Computed properties of LaInGaAl2 (Cmcm)

LaInGaAl2 was modelled from LaGa2Al2 (I4/mmm) by replacing 50% of the Ga by In in an ordered pattern.

We optimised the atoms and lattice with plane-wave PBEsol in our DFT code, keeping the symmetry. For comparison we relaxed it with the hybrid HSE06 (our DFT code), the machine-learned potential MACE-MPA-0 and r2SCAN (our DFT code).

Computing times, on virtual CPUs of a shared AMD EPYC server
Method | k-points | One run
PBEsol (our DFT code) | 5×6×6 | 41 s on 1 CPU
r2SCAN (our DFT code) | 5×6×6 | 40 s on 1 CPU
HSE06 (our DFT code) | 5×6×6 | 49 s on 6 CPUs
HSE12s (our DFT code) | 5×6×6 | 60 s on 6 CPUs
MACE-MPA-0 | n/a | under 1 s on 1 CPU
One run is the wall time to compute the 10-atom cell from scratch, at fixed geometry with those k-points, plus any analysis of its bands, orbitals and charges, which differs between methods.

PBEsol: This metal's shear constants change too much with the k-mesh or smearing to give. HSE06 tends to make a metal's bands too wide and its moments too large, so a GGA is often nearer to measurement. The density of states is a broadened average over interpolated bands, and can be 20% or more from the value at the Fermi level itself.

Orthorhombic, Cmcm (No. 63), with a = 6.251 Å, b = 11.286 Å, c = 6.172 Å
Al 8e (0.276, 0, 0)
Ga 4c (0, 0.3626, 1/4)
In 4c (0, 0.1303, 1/4)
La 4c (0, 0.2483, 3/4)

Formation energy (eV/atom): PBEsol gives −0.383, HSE06 gives −0.430, MACE-MPA-0 gives −0.384, r2SCAN gives −0.436
Volume per atom (Å³): PBEsol gives 21.77, HSE06 gives 22.38, MACE-MPA-0 gives 22.45, r2SCAN gives 22.33
Bulk modulus (GPa): PBEsol gives 71, r2SCAN gives 69
Density of states within 0.4 eV of E_F (states/eV per atom): PBEsol gives 0.47, HSE06 gives 0.40, r2SCAN gives 0.44

It has no band gap in PBEsol. It has none in HSE06 or HSE12s either.

At 0 K, PBEsol finds no imaginary vibration at the zone centre, though BEEF-vdW in the program VASP finds it unstable, with imaginary vibration at the zone centre (down to 29i cm⁻¹). Its PBEsol energy of mixing from LaGa2Al2 and LaIn2Al2 in the I4/mmm structure is +6 meV/atom.